Relaxed structures: Na5InS4

In Na5InS4, one In atom in 4 was replaced by Al, Zn or Sn. All runs used one cell of 40 atoms, in which the atoms and the lattice relaxed.

Al substituting for In in Na5InS4 (P21/m), 1 in 4, relaxed in r2SCAN:
40
Lattice="-6.6135 0 -7.777 6.8898 0 -7.7735 -6.7517 -8.7372 -0.0017" pbc="T T T"
S -4.892 -6.583 -14.602
Al -2.246 -2.184 -14.166
S -1.439 -4.052 -13.093
S -1.439 -0.317 -13.093
Na -4.214 -4.548 -12.961
Na -4.144 -8.56 -12.931
Na 0.361 -2.184 -11.94
Na -6.714 -6.515 -11.466
Na -2.123 -4.167 -10.434
Na -2.123 -0.202 -10.434
S -5.014 -8.552 -10.341
S -5.012 -4.494 -10.325
S -8.434 -6.578 -9.189
S -1.682 -6.528 -9.188
In -4.168 -6.525 -9.149
Na -4.285 -2.184 -9.025
Na 2.328 -2.184 -9.01
S -1.413 -2.184 -8.717
Na -6.628 -8.69 -7.802
Na 0.124 -4.416 -7.8
Na -6.613 -4.276 -7.716
Na -6.613 -0.093 -7.716
S -5.03 -6.523 -6.827
Na -2.105 -6.606 -6.531
Na -8.857 -6.5 -6.533
S -4.763 -2.184 -6.384
In -2.275 -2.184 -6.399
S 2.087 -2.184 -6.364
Na -4.352 -8.558 -5.186
Na -4.282 -4.546 -5.156
S -1.449 -4.217 -5.206
S -1.449 -0.152 -5.206
Na 0.327 -2.184 -4.132
Na -6.852 -6.591 -3.691
S -5.152 -4.554 -2.566
S -5.15 -8.612 -2.549
Na -2.26 -4.161 -2.545
Na -2.26 -0.207 -2.545
In -4.306 -6.581 -1.374
S -1.748 -2.184 -0.754

Al substituting for In in Na5InS4 (P21/m), 1 in 4, relaxed in PBEsol:
40
Lattice="-6.5656 0 -7.7667 6.8495 0 -7.7714 -6.7075 -8.7183 0.0023" pbc="T T T"
S -4.862 -6.568 -14.597
Al -2.217 -2.18 -14.147
S -1.407 -4.048 -13.076
S -1.407 -0.311 -13.076
Na -4.114 -8.538 -12.919
Na -4.184 -4.543 -12.947
Na 0.372 -2.18 -11.93
Na -6.668 -6.51 -11.45
Na -2.099 -4.156 -10.421
Na -2.099 -0.203 -10.421
S -4.987 -8.535 -10.33
S -4.986 -4.488 -10.315
S -8.365 -6.562 -9.178
S -1.658 -6.515 -9.18
In -4.137 -6.513 -9.144
Na -4.26 -2.18 -9.012
Na 2.315 -2.18 -8.998
S -1.387 -2.18 -8.702
Na -6.578 -8.674 -7.788
Na 0.129 -4.403 -7.79
Na -6.565 -4.272 -7.711
Na -6.565 -0.087 -7.711
S -5.004 -6.509 -6.828
Na -2.082 -6.59 -6.53
Na -8.79 -6.488 -6.528
S -4.736 -2.18 -6.376
In -2.256 -2.18 -6.391
S 2.067 -2.18 -6.357
Na -4.325 -8.534 -5.178
Na -4.256 -4.539 -5.15
S -1.425 -4.206 -5.2
S -1.425 -0.153 -5.2
Na 0.325 -2.18 -4.134
Na -6.81 -6.568 -3.681
S -5.128 -4.543 -2.561
S -5.128 -8.589 -2.546
Na -2.238 -4.149 -2.543
Na -2.238 -0.21 -2.543
In -4.279 -6.565 -1.374
S -1.724 -2.18 -0.749

Zn substituting for In in Na5InS4 (P21/m), 1 in 4, spin-polarized, relaxed in r2SCAN:
40
Lattice="-6.5355 0 -7.8078 6.8019 0 -7.7995 -6.6687 -8.7809 -0.0041" pbc="T T T"
Na 0.222 -0.058 -15.541
S -4.847 -6.614 -14.653
Zn -2.072 -2.195 -14.228
S -1.392 -4.159 -13.09
S -1.392 -0.231 -13.09
Na -4.13 -8.613 -12.981
Na -4.171 -4.558 -13.018
Na 0.314 -2.195 -11.946
Na -6.657 -6.624 -11.546
Na -2.119 -4.194 -10.454
Na -2.119 -0.197 -10.454
S -4.937 -8.607 -10.365
S -4.985 -4.538 -10.368
S -8.319 -6.62 -9.213
In -4.132 -6.56 -9.18
S -1.651 -6.551 -9.209
Na -4.32 -2.195 -9.054
Na 2.368 -2.195 -9.034
S -1.413 -2.195 -8.755
Na -6.548 -8.738 -7.848
Na 0.121 -4.434 -7.843
Na -6.58 -4.333 -7.741
S -4.98 -6.558 -6.849
Na -8.744 -6.558 -6.555
Na -2.075 -6.613 -6.551
S -4.747 -2.195 -6.402
In -2.262 -2.195 -6.432
S 2.022 -2.195 -6.393
S -1.418 -4.223 -5.253
S -1.418 -0.168 -5.253
Na -4.304 -8.614 -5.214
Na -4.263 -4.558 -5.177
Na 0.292 -2.195 -4.088
Na -6.79 -6.547 -3.742
S -5.118 -8.633 -2.564
S -5.071 -4.565 -2.561
Na -2.179 -4.212 -2.579
Na -2.179 -0.179 -2.579
In -4.265 -6.611 -1.376
S -1.651 -2.195 -0.853

Zn substituting for In in Na5InS4 (P21/m), 1 in 4, spin-polarized, relaxed in PBEsol:
40
Lattice="-6.4621 0 -7.7976 6.7394 0 -7.8009 -6.6008 -8.7655 0.0017" pbc="T T T"
Na 0.233 -0.06 -15.515
S -4.801 -6.6 -14.648
Zn -2.065 -2.191 -14.206
S -1.347 -4.154 -13.076
S -1.347 -0.229 -13.076
Na -4.084 -8.595 -12.967
Na -4.121 -4.549 -13.012
Na 0.32 -2.191 -11.934
Na -6.591 -6.639 -11.544
S -4.886 -8.6 -10.351
S -4.957 -4.542 -10.365
Na -2.091 -4.183 -10.447
Na -2.091 -0.2 -10.447
S -8.218 -6.613 -9.204
In -4.092 -6.551 -9.176
S -1.617 -6.536 -9.206
Na -4.311 -2.191 -9.044
Na 2.37 -2.191 -9.019
S -1.399 -2.191 -8.749
Na -6.458 -8.757 -7.823
Na 0.143 -4.391 -7.825
Na -6.507 -4.323 -7.714
S -4.94 -6.548 -6.849
Na -2.031 -6.601 -6.554
Na -8.632 -6.548 -6.552
S -4.711 -2.191 -6.392
In -2.235 -2.191 -6.429
S 2.006 -2.191 -6.393
S -1.389 -4.214 -5.251
S -1.389 -0.169 -5.251
Na -4.259 -8.599 -5.213
Na -4.222 -4.553 -5.167
Na 0.303 -2.191 -4.126
Na -6.73 -6.51 -3.745
S -5.096 -8.607 -2.565
S -5.024 -4.548 -2.552
Na -2.116 -4.198 -2.571
Na -2.116 -0.185 -2.571
In -4.23 -6.597 -1.376
S -1.603 -2.191 -0.83

Sn substituting for In in Na5InS4 (P21/m), 1 in 4, spin-polarized, relaxed in r2SCAN:
40
Lattice="-6.6164 0 -7.8466 6.867 0 -7.822 -6.7417 -8.8376 -0.0123" pbc="T T T"
S -4.891 -6.612 -14.727
Sn -2.11 -2.209 -14.295
Na -4.266 -8.668 -13.066
Na -4.209 -4.6 -13.042
S -1.328 -4.352 -13.048
S -1.328 -0.067 -13.048
Na 0.358 -2.209 -11.91
Na -6.722 -6.64 -11.543
S -4.997 -8.683 -10.4
S -4.996 -4.617 -10.405
Na -2.15 -4.273 -10.425
Na -2.15 -0.146 -10.425
In -4.159 -6.651 -9.214
S -1.67 -6.653 -9.22
S -8.412 -6.604 -9.232
Na -4.418 -2.209 -9.117
Na 2.409 -2.209 -9.098
S -1.493 -2.209 -8.8
Na 0.117 -8.782 -7.876
Na -6.625 -4.474 -7.888
Na 0.12 -4.411 -7.831
Na 0.12 -0.008 -7.831
S -5.016 -6.644 -6.892
Na -8.87 -6.662 -6.577
Na -2.129 -6.595 -6.565
In -2.357 -2.209 -6.475
S -4.848 -2.209 -6.448
S 1.953 -2.209 -6.425
S -1.5 -4.235 -5.298
S -1.5 -0.184 -5.298
Na -4.334 -8.656 -5.207
Na -4.391 -4.588 -5.232
Na 0.18 -2.209 -4.114
Na -6.847 -6.617 -3.708
Na -2.275 -4.263 -2.672
Na -2.275 -0.156 -2.672
S -5.122 -8.639 -2.571
S -5.122 -4.573 -2.566
In -4.284 -6.605 -1.38
S -1.543 -2.209 -1.07

Sn substituting for In in Na5InS4 (P21/m), 1 in 4, spin-polarized, relaxed in PBEsol:
40
Lattice="-6.5667 0 -7.8347 6.8231 0 -7.8165 -6.6949 -8.8195 -0.0091" pbc="T T T"
S -4.864 -6.6 -14.713
Sn -2.105 -2.205 -14.277
Na -4.229 -8.647 -13.05
Na -4.19 -4.593 -13.025
S -1.299 -4.314 -13.05
S -1.299 -0.096 -13.05
Na 0.374 -2.205 -11.904
Na -6.668 -6.611 -11.524
S -4.977 -8.662 -10.39
S -4.965 -4.603 -10.389
Na -2.116 -4.261 -10.416
Na -2.116 -0.148 -10.416
S -8.34 -6.588 -9.22
In -4.129 -6.636 -9.205
S -1.646 -6.641 -9.211
Na -4.369 -2.205 -9.1
Na 2.362 -2.205 -9.084
S -1.457 -2.205 -8.782
Na -6.564 -4.459 -7.878
Na 0.117 -4.41 -7.824
Na 0.117 0.001 -7.824
S -4.992 -6.629 -6.888
Na -8.797 -6.642 -6.57
Na -2.102 -6.588 -6.561
In -2.326 -2.205 -6.461
S -4.813 -2.205 -6.44
S 1.919 -2.205 -6.415
S -1.471 -4.23 -5.285
S -1.471 -0.18 -5.285
Na -4.319 -8.636 -5.199
Na -4.357 -4.582 -5.225
Na 0.183 -2.205 -4.104
Na -6.797 -6.618 -3.699
Na -2.26 -4.246 -2.662
Na -2.26 -0.163 -2.662
S -5.093 -8.627 -2.564
S -5.106 -4.567 -2.564
In -4.257 -6.593 -1.379
S -1.526 -2.205 -1.036
Na -6.692 -8.77 -0.052
